Computed properties of TaNb3Ni2 (Fmm2)

TaNb3Ni2 was modelled from Ta2Ni (I4/mcm) by replacing 75% of the Ta by Nb in an ordered pattern.

How was it computed?
r2SCAN: meta-GGA DFT (our DFT code), gave the structure
PBEsol: plane-wave DFT (our DFT code), relaxed for itself
MACE-MPA-0: machine-learned potential, relaxed for itself
LDA: all-electron DFT (FLEUR), at the r2SCAN geometry

Computing times, on virtual CPUs of a shared AMD EPYC server
Method | k-points | One run
r2SCAN (our DFT code) | 9×9×9 | 80 s on 1 CPU
PBEsol (our DFT code) | 9×9×9 | 54 s on 1 CPU
LDA (FLEUR) | 9×9×9 | not given
MACE-MPA-0 | n/a | under 1 s on 1 CPU
One run is the wall time to compute the 6-atom cell from scratch, at fixed geometry with those k-points, plus any analysis of its bands, orbitals and charges, which differs between methods.

The properties listed below are for a state with no moment on Ni. The density of states is a broadened average over interpolated bands, and can be 20% or more from the value at the Fermi level itself.

Where are the atoms?
The crystal is orthorhombic (Fmm2). Its primitive cell in POSCAR format:
TaNb3Ni2
1.0
-3.1169 3.1169 2.4264
3.1169 -3.1169 2.4264
3.0839 3.0839 -2.4264
Ni Nb Ta
2 3 1
Direct
0.7503 0.7497 0
0.2503 0.2497 0
0.1584 0.6577 0.8161
0.8423 0.3416 0.1839
0.6582 0.8418 0.5
0.3406 0.1594 0.5

What does the calculation predict?
Property | r2SCAN | PBEsol | MACE-MPA-0 | LDA
Formation energy (eV/atom) | −0.190 | −0.198 | −0.199 | n/a
Volume per atom (Å³) | 15.55 | 15.24 | 15.95 | n/a
Bulk modulus (GPa) | n/a | 215 | 205 | n/a
Density of states within 0.4 eV of E_F (states/eV per atom) | 0.95 | 1.02 | n/a | 1.05
Shear modulus (GPa) | n/a | 71 | 52 | n/a
Debye temperature from elasticity (K) | n/a | 351 | 305 | n/a

It has no band gap in r2SCAN.

What is known of its stability?
At 0 K, r2SCAN finds no imaginary vibration at the zone centre.